Relaxed structures: NbSiC2

In NbSiC2, one C atom in 14 (next to 3 Nb and 1 Si) was replaced by N or P. All runs used one cell of 28 atoms, in which the atoms and the lattice relaxed.

N substituting for C (next to 3 Nb and 1 Si) in NbSiC2 (R3m), 1 in 14, relaxed in PBE (VASP):
{"group": "R3", "cell": {"a": 8.462, "c": 16.692}, "sites": [["C", "3a", 0, 0, 0.491], ["C", "9b", 0.0476, 0.8091, 0.1579], ["C", "9b", 0.0506, 0.8099, 0.6749], ["C", "9b", 0.1389, 0.4241, 0.0082], ["C", "9b", 0.1428, 0.428, 0.4915], ["N", "3a", 0, 0, 0.0193], ["Nb", "3a", 0, 0, 0.623], ["Nb", "9b", 0.0468, 0.8097, 0.289], ["Nb", "9b", 0.1515, 0.439, 0.6223], ["Si", "3a", 0, 0, 0.1294], ["Si", "9b", 0.0483, 0.8101, 0.793], ["Si", "9b", 0.1426, 0.4285, 0.1257]]}

P substituting for C (next to 3 Nb and 1 Si) in NbSiC2 (R3m), 1 in 14, relaxed in PBE (VASP):
{"group": "R3", "cell": {"a": 8.497, "c": 17.095}, "sites": [["C", "3a", 0, 0, 0.5085], ["C", "9b", 0.047, 0.2378, 0.1799], ["C", "9b", 0.0514, 0.2418, 0.6561], ["C", "9b", 0.1344, 0.7139, 0.5057], ["C", "9b", 0.1428, 0.7154, 0.9919], ["Nb", "3a", 0, 0, 0.378], ["Nb", "9b", 0.0516, 0.2572, 0.0531], ["Nb", "9b", 0.1475, 0.7149, 0.3758], ["P", "3a", 0, 0, 0.98], ["Si", "3a", 0, 0, 0.8382], ["Si", "9b", 0.0491, 0.2377, 0.5416], ["Si", "9b", 0.1429, 0.7139, 0.8775]]}
